Relaxed structures: Ge3C

One point defect at a time was put into Ge3C: C vacancy; C interstitial. The perfect cell has 32 atoms. Its lattice was held, and the atoms relaxed.

A neutral C vacancy in Ge3C (P2/m), 32-atom cell, relaxed in r2SCAN:
31
Lattice="-5.9761 0 -6.4279 6.0423 0 -6.4906 -6.0092 -7.2295 0.0314" pbc="T T T"
Ge -5.165 -5.493 -11.91
Ge -2.563 -3.703 -11.082
Ge -0.132 -0.019 -10.628
Ge -5.692 -3.684 -8.649
Ge -9.286 -6.959 -8.47
Ge -3.277 -3.886 -8.501
Ge 2.79 -0.044 -8.295
Ge 0.285 -3.187 -8.181
Ge 0.285 -0.428 -8.181
Ge -6.671 -5.483 -7.397
Ge -0.662 -5.361 -7.428
Ge -6.533 -1.807 -7.383
Ge -2.392 -1.807 -7.358
C -2.673 -5.484 -7.203
C -8.682 -5.36 -7.172
C 3.494 -1.807 -7.191
Ge 0.89 -1.807 -5.922
C -3.179 -5.411 -5.761
C 2.909 -1.807 -5.79
C -9.188 -5.433 -5.73
Ge -5.198 -5.351 -5.451
C -3.216 -1.807 -5.458
Ge -5.216 -1.807 -5.37
Ge -2.596 -7.141 -4.623
Ge -2.603 -3.591 -4.575
Ge -0.159 -3.524 -4.56
Ge -0.159 -0.091 -4.56
Ge -2.603 -0.024 -4.575
Ge -6.175 -3.596 -4.138
Ge -5.725 -7.161 -2.19
Ge -3.252 -3.57 -1.804

A neutral C vacancy in Ge3C (P2/m), 32-atom cell, relaxed in PBE:
31
Lattice="-6.0338 0 -6.566 6.0995 0 -6.6291 -6.0666 -7.3146 0.0315" pbc="T T T"
Ge -5.199 -5.559 -12.179
Ge -2.6 -3.755 -11.336
Ge -0.116 -0.007 -10.842
Ge -5.757 -3.726 -8.834
Ge -9.358 -6.993 -8.654
Ge -3.291 -3.979 -8.686
Ge 2.828 -0.055 -8.453
Ge 0.249 -3.213 -8.34
Ge 0.249 -0.444 -8.34
Ge -0.683 -5.429 -7.578
Ge -6.75 -5.543 -7.547
Ge -6.597 -1.829 -7.525
Ge -2.46 -1.829 -7.527
C -2.704 -5.56 -7.322
C -8.771 -5.412 -7.29
C 3.533 -1.829 -7.3
Ge 0.901 -1.829 -6.056
C 2.938 -1.829 -5.952
C -9.272 -5.492 -5.884
C -3.206 -5.479 -5.915
Ge -5.232 -5.412 -5.582
C -3.215 -1.829 -5.61
Ge -5.239 -1.829 -5.484
Ge -2.633 -7.217 -4.739
Ge -2.642 -3.639 -4.694
Ge -0.15 -3.562 -4.655
Ge -0.15 -0.095 -4.655
Ge -2.642 -0.018 -4.694
Ge -6.215 -3.65 -4.213
Ge -5.79 -7.245 -2.236
Ge -3.272 -3.602 -1.824

A neutral C interstitial in Ge3C (P2/m), 32-atom cell, relaxed in r2SCAN:
33
Lattice="-5.9761 0 -6.4279 6.0423 0 -6.4906 -6.0092 -7.2295 0.0314" pbc="T T T"
C -3.392 -4.456 -12.19
Ge -5.099 -5.468 -11.786
Ge -2.623 -3.18 -10.846
Ge -0.118 -0.051 -10.688
Ge 0.326 -3.657 -8.645
Ge -3.267 -0.547 -8.636
Ge -5.538 -7.176 -8.351
Ge -3.062 -7.14 -8.279
Ge -5.756 -3.913 -8.311
Ge -3.253 -3.784 -8.255
C -6.245 -5.597 -7.409
Ge -0.659 -1.883 -7.438
Ge -0.516 -5.459 -7.32
Ge -6.655 -1.895 -7.344
C -2.689 -2.115 -7.239
C 3.363 -1.612 -7.183
Ge -8.129 -6.195 -7.133
C -2.574 -5.44 -7.095
C -9.088 -4.498 -6.984
C -3.171 -1.985 -5.817
C 2.807 -1.571 -5.807
Ge -5.274 -5.508 -5.67
C -3.213 -5.406 -5.729
Ge 0.8 -1.866 -5.496
Ge -5.181 -1.838 -5.446
Ge -2.599 -0.143 -4.95
Ge -2.621 -7.195 -4.649
Ge -2.616 -3.615 -4.635
Ge -6.258 -3.697 -4.447
Ge -0.227 -0.052 -4.41
Ge -0.19 -3.679 -4.229
Ge 0.29 -0.094 -2.121
Ge -3.313 -3.149 -1.963

A neutral C interstitial in Ge3C (P2/m), 32-atom cell, relaxed in PBE:
33
Lattice="-6.0338 0 -6.566 6.0995 0 -6.6291 -6.0666 -7.3146 0.0315" pbc="T T T"
C -3.369 -4.471 -12.47
Ge -5.061 -5.575 -12.025
Ge -2.661 -3.171 -11.06
Ge -0.145 -0.065 -10.895
Ge 0.328 -3.704 -8.818
Ge -3.314 -0.598 -8.83
Ge -5.562 -7.255 -8.522
Ge -3.028 -7.219 -8.452
Ge -5.817 -3.96 -8.491
Ge -3.271 -3.848 -8.434
C -6.302 -5.663 -7.576
Ge -0.694 -1.895 -7.605
Ge -6.734 -1.912 -7.483
Ge -0.512 -5.513 -7.422
C -2.731 -2.16 -7.382
Ge -8.198 -6.277 -7.302
C 3.385 -1.621 -7.291
C -2.59 -5.509 -7.203
C -9.151 -4.533 -7.131
C -3.203 -2.021 -5.984
C 2.814 -1.568 -5.954
C -3.249 -5.465 -5.89
Ge -5.325 -5.578 -5.82
Ge -5.22 -1.866 -5.569
Ge 0.799 -1.889 -5.632
Ge -2.684 -0.142 -5.096
Ge -2.663 -3.66 -4.755
Ge -2.691 -7.27 -4.743
Ge -6.318 -3.751 -4.529
Ge -0.263 -0.048 -4.505
Ge -0.181 -3.756 -4.33
Ge 0.263 -0.079 -2.165
Ge -3.328 -3.163 -1.995
